Relaxed structures: Ta3Re7

In Ta3Re7, every Ta atom was replaced by V, Cr or W. Each began in the structure of Ta3Re7, and the atoms and the lattice relaxed within its symmetry.

Ta3Re7 (P3m1), unstable to distortion according to a learned potential, relaxed in r2SCAN (VASP):
{"group": "P3m1", "cell": {"a": 2.784, "c": 23.508}, "sites": [["Re", "1b", "1/3", "2/3", 0.4666], ["Re", "1b", "1/3", "2/3", 0.6551], ["Re", "1b", "1/3", "2/3", 0.8446], ["Re", "1c", "2/3", "1/3", 0.1447], ["Re", "1c", "2/3", "1/3", 0.557], ["Re", "1c", "2/3", "1/3", 0.7464], ["Re", "1c", "2/3", "1/3", 0.935], ["Ta", "1b", "1/3", "2/3", 0.0401], ["Ta", "1b", "1/3", "2/3", 0.2492], ["Ta", "1c", "2/3", "1/3", 0.3613]]}

V3Re7 (P3m1), unstable to distortion according to a learned potential, relaxed in PBEsol (GPAW):
{"group": "P3m1", "cell": {"a": 2.745, "c": 21.88}, "sites": [["Re", "1b", "1/3", "2/3", 0.4465], ["Re", "1b", "1/3", "2/3", 0.6491], ["Re", "1b", "1/3", "2/3", 0.8528], ["Re", "1c", "2/3", "1/3", 0.1539], ["Re", "1c", "2/3", "1/3", 0.5458], ["Re", "1c", "2/3", "1/3", 0.7492], ["Re", "1c", "2/3", "1/3", 0.9521], ["V", "1b", "1/3", "2/3", 0.0544], ["V", "1b", "1/3", "2/3", 0.251], ["V", "1c", "2/3", "1/3", 0.345]]}

Cr3Re7 (P3m1), unstable to distortion according to a learned potential, relaxed in PBEsol (GPAW):
{"group": "P3m1", "cell": {"a": 2.73, "c": 21.313}, "sites": [["Cr", "1b", "1/3", "2/3", 0.0592], ["Cr", "1b", "1/3", "2/3", 0.2575], ["Cr", "1c", "2/3", "1/3", 0.3355], ["Re", "1b", "1/3", "2/3", 0.4374], ["Re", "1b", "1/3", "2/3", 0.6464], ["Re", "1b", "1/3", "2/3", 0.8556], ["Re", "1c", "2/3", "1/3", 0.1567], ["Re", "1c", "2/3", "1/3", 0.5409], ["Re", "1c", "2/3", "1/3", 0.7507], ["Re", "1c", "2/3", "1/3", 0.9603]]}

W3Re7 (P3m1), unstable to distortion according to a learned potential, relaxed in PBEsol (GPAW):
{"group": "P3m1", "cell": {"a": 2.757, "c": 22.767}, "sites": [["Re", "1b", "1/3", "2/3", 0.458], ["Re", "1b", "1/3", "2/3", 0.6528], ["Re", "1b", "1/3", "2/3", 0.8481], ["Re", "1c", "2/3", "1/3", 0.1473], ["Re", "1c", "2/3", "1/3", 0.5532], ["Re", "1c", "2/3", "1/3", 0.7483], ["Re", "1c", "2/3", "1/3", 0.9431], ["W", "1b", "1/3", "2/3", 0.0461], ["W", "1b", "1/3", "2/3", 0.2479], ["W", "1c", "2/3", "1/3", 0.3552]]}
